Relaxed structures: Sn2GeSeTe2

In Sn2GeSeTe2, one Se atom in 6 (next to 6 Sn) was replaced by P or Bi. All runs used one cell of 36 atoms, in which the atoms and the lattice relaxed.

P substituting for Se (next to 6 Sn) in Sn2GeSeTe2 (P3m1), 1 in 6, relaxed in r2SCAN:
{"group": "P31m", "cell": {"a": 7.412, "c": 21.848}, "sites": [["Ge", "1a", 0, 0, 0.2436], ["Ge", "1a", 0, 0, 0.7523], ["Ge", "2b", "1/3", "2/3", 0.2428], ["Ge", "2b", "1/3", "2/3", 0.7489], ["P", "1a", 0, 0, 0.0049], ["Se", "2b", "1/3", "2/3", 0.0083], ["Se", "3c", 0, 0.6662, 0.3324], ["Sn", "3c", 0, 0.3208, 0.9201], ["Sn", "3c", 0, 0.3332, 0.3977], ["Sn", "3c", 0, 0.6667, 0.5801], ["Sn", "3c", 0, 0.6864, 0.0707], ["Te", "1a", 0, 0, 0.5012], ["Te", "2b", "1/3", "2/3", 0.5012], ["Te", "3c", 0, 0.3327, 0.1768], ["Te", "3c", 0, 0.333, 0.6814], ["Te", "3c", 0, 0.6654, 0.8392]]}

P substituting for Se (next to 6 Sn) in Sn2GeSeTe2 (P3m1), 1 in 6, relaxed in PBEsol:
{"group": "P31m", "cell": {"a": 7.378, "c": 20.836}, "sites": [["Ge", "1a", 0, 0, 0.2483], ["Ge", "1a", 0, 0, 0.7568], ["Ge", "2b", "1/3", "2/3", 0.2498], ["Ge", "2b", "1/3", "2/3", 0.7536], ["P", "1a", 0, 0, 0.0036], ["Se", "2b", "1/3", "2/3", 0.0049], ["Se", "3c", 0, 0.3355, 0.3247], ["Sn", "3c", 0, 0.3159, 0.0771], ["Sn", "3c", 0, 0.3337, 0.583], ["Sn", "3c", 0, 0.6673, 0.3994], ["Sn", "3c", 0, 0.6825, 0.9261], ["Te", "1a", 0, 0, 0.4947], ["Te", "2b", "1/3", "2/3", 0.4944], ["Te", "3c", 0, 0.335, 0.835], ["Te", "3c", 0, 0.6659, 0.1747], ["Te", "3c", 0, 0.6669, 0.677]]}

Bi substituting for Se (next to 6 Sn) in Sn2GeSeTe2 (P3m1), 1 in 6, relaxed in r2SCAN:
{"group": "P31m", "cell": {"a": 7.437, "c": 22.487}, "sites": [["Bi", "1a", 0, 0, 0.994], ["Ge", "1a", 0, 0, 0.2547], ["Ge", "1a", 0, 0, 0.7523], ["Ge", "2b", "1/3", "2/3", 0.2582], ["Ge", "2b", "1/3", "2/3", 0.7524], ["Se", "2b", "1/3", "2/3", 0.9851], ["Se", "3c", 0, 0.6673, 0.6639], ["Sn", "3c", 0, 0.328, 0.0895], ["Sn", "3c", 0, 0.3338, 0.602], ["Sn", "3c", 0, 0.6542, 0.9219], ["Sn", "3c", 0, 0.6667, 0.4238], ["Te", "1a", 0, 0, 0.4987], ["Te", "2b", "1/3", "2/3", 0.4986], ["Te", "3c", 0, 0.3319, 0.8159], ["Te", "3c", 0, 0.3332, 0.3213], ["Te", "3c", 0, 0.6705, 0.1656]]}

Bi substituting for Se (next to 6 Sn) in Sn2GeSeTe2 (P3m1), 1 in 6, relaxed in PBEsol:
{"group": "P31m", "cell": {"a": 7.419, "c": 21.069}, "sites": [["Bi", "1a", 0, 0, 0.0044], ["Ge", "1a", 0, 0, 0.2524], ["Ge", "1a", 0, 0, 0.7513], ["Ge", "2b", "1/3", "2/3", 0.2529], ["Ge", "2b", "1/3", "2/3", 0.7492], ["Se", "2b", "1/3", "2/3", 0.0067], ["Se", "3c", 0, 0.3358, 0.3277], ["Sn", "3c", 0, 0.3332, 0.581], ["Sn", "3c", 0, 0.3441, 0.0832], ["Sn", "3c", 0, 0.6628, 0.9186], ["Sn", "3c", 0, 0.6668, 0.4], ["Te", "1a", 0, 0, 0.4951], ["Te", "2b", "1/3", "2/3", 0.4951], ["Te", "3c", 0, 0.3275, 0.8309], ["Te", "3c", 0, 0.6661, 0.6751], ["Te", "3c", 0, 0.6721, 0.1799]]}
